Relaxed structures: InF3

Biaxial strain was applied to InF3 in the (0001) plane. Positive strain is tensile. The atoms and the rest of the lattice relaxed, so that the only stress is the imposed one.

InF3 (R-3c), -1% biaxial strain in the (0001) plane, relaxed in r2SCAN (VASP) (doubtful: the pseudopotential, basis or grid may have caused an error):
{"group": "R-3c", "cell": {"a": 5.194, "c": 14.808}, "sites": [["F", "18e", 0, 0.3551, 0.25], ["In", "6b", 0, 0, 0]]}

InF3 (R-3c), -1% biaxial strain in the (0001) plane, relaxed in PBEsol (GPAW) (doubtful: the pseudopotential, basis or grid may have caused an error):
{"group": "R-3c", "cell": {"a": 5.29, "c": 14.597}, "sites": [["F", "18e", 0, 0.365, 0.75], ["In", "6b", 0, 0, 0]]}

InF3 (R-3c), -2% biaxial strain in the (0001) plane, relaxed in r2SCAN (VASP) (doubtful: the pseudopotential, basis or grid may have caused an error):
{"group": "R-3c", "cell": {"a": 5.141, "c": 14.915}, "sites": [["F", "18e", 0, 0.3508, 0.75], ["In", "6b", 0, 0, 0]]}

InF3 (R-3c), -2% biaxial strain in the (0001) plane, relaxed in PBEsol (GPAW) (doubtful: the pseudopotential, basis or grid may have caused an error):
{"group": "R-3c", "cell": {"a": 5.236, "c": 14.692}, "sites": [["F", "18e", 0, 0.3599, 0.75], ["In", "6b", 0, 0, 0]]}

InF3 (R-3c), -3% biaxial strain in the (0001) plane, relaxed in r2SCAN (VASP) (doubtful: the pseudopotential, basis or grid may have caused an error):
{"group": "R-3c", "cell": {"a": 5.089, "c": 15.028}, "sites": [["F", "18e", 0, 0.3467, 0.75], ["In", "6b", 0, 0, 0]]}

InF3 (R-3c), -3% biaxial strain in the (0001) plane, relaxed in PBEsol (GPAW) (doubtful: the pseudopotential, basis or grid may have caused an error):
{"group": "R-3c", "cell": {"a": 5.183, "c": 14.796}, "sites": [["F", "18e", 0, 0.3553, 0.75], ["In", "6b", 0, 0, 0]]}

InF3 (R-3c), -3% biaxial strain in the (0001) plane, other dimensions held, relaxed in r2SCAN (VASP) (doubtful: the pseudopotential, basis or grid may have caused an error):
{"group": "R-3c", "cell": {"a": 5.089, "c": 14.706}, "sites": [["F", "18e", 0, 0.3412, 0.75], ["In", "6b", 0, 0, 0]]}

InF3 (R-3c), -3% biaxial strain in the (0001) plane, other dimensions held, relaxed in PBEsol (GPAW) (doubtful: the pseudopotential, basis or grid may have caused an error):
{"group": "R-3c", "cell": {"a": 5.183, "c": 14.509}, "sites": [["F", "18e", 0, 0.3499, 0.75], ["In", "6b", 0, 0, 0]]}
